Relaxed structures: IrSn2

Hydrostatic pressure was applied to IrSn2. The atoms and the lattice relaxed at each pressure.

IrSn2 (Fm-3m), at 4 GPa, relaxed in PBEsol (GPAW):
{"group": "Fm-3m", "cell": {"a": 6.278}, "sites": [["Ir", "4a", 0, 0, 0], ["Sn", "8c", 0.25, 0.25, 0.25]]}
